Relaxed structures: Hf3ZrO8

Shear strain was applied to Hf3ZrO8 between [010] and [100]. The strain is the decrease of the right angle between them, in hundredths of a radian. Indices refer to the conventional cell of the ordered crystal (Amm2). On the tetragonal axes of the simpler crystal in which Zr and Hf aren't told apart, [010] is of the type <100> and [100] is of the type <100>. Only the atoms relaxed in the strained cells.

Hf3ZrO8 (Amm2), +1.12% shear strain between [010] and [100], relaxed in PBE (VASP):
{"group": "C2", "cell": {"a": 7.193, "b": 10.483, "c": 3.598, "beta": 90.64}, "sites": [["Hf", "2b", 0, 0.5007, 0.5], ["Hf", "4c", 0.2497, 0.25, 0.9997], ["O", "2a", 0, 0.0988, 0], ["O", "2a", 0, 0.347, 0], ["O", "2a", 0, 0.5967, 0], ["O", "2a", 0, 0.8465, 0], ["O", "4c", 0.2475, 0.6532, 0.5002], ["O", "4c", 0.2485, 0.4023, 0.5003], ["Zr", "2b", 0, 0.9994, 0.5]]}

Hf3ZrO8 (Amm2), +2.25% shear strain between [010] and [100], relaxed in PBE (VASP):
{"group": "C2", "cell": {"a": 7.193, "b": 10.483, "c": 3.598, "beta": 91.29}, "sites": [["Hf", "2b", 0, 0.5007, 0.5], ["Hf", "4c", 0.2497, 0.25, 0.9994], ["O", "2a", 0, 0.0987, 0], ["O", "2a", 0, 0.3469, 0], ["O", "2a", 0, 0.5966, 0], ["O", "2a", 0, 0.8464, 0], ["O", "4c", 0.2475, 0.6533, 0.5004], ["O", "4c", 0.2485, 0.4023, 0.5006], ["Zr", "2b", 0, 0.9994, 0.5]]}

Hf3ZrO8 (Amm2), +3.38% shear strain between [010] and [100], relaxed in PBE (VASP):
{"group": "C2", "cell": {"a": 7.194, "b": 10.483, "c": 3.599, "beta": 91.94}, "sites": [["Hf", "2b", 0, 0.5007, 0.5], ["Hf", "4c", 0.2497, 0.25, 0.999], ["O", "2a", 0, 0.0986, 0], ["O", "2a", 0, 0.3468, 0], ["O", "2a", 0, 0.5965, 0], ["O", "2a", 0, 0.8463, 0], ["O", "4c", 0.2475, 0.6534, 0.5006], ["O", "4c", 0.2485, 0.4025, 0.5009], ["Zr", "2b", 0, 0.9994, 0.5]]}
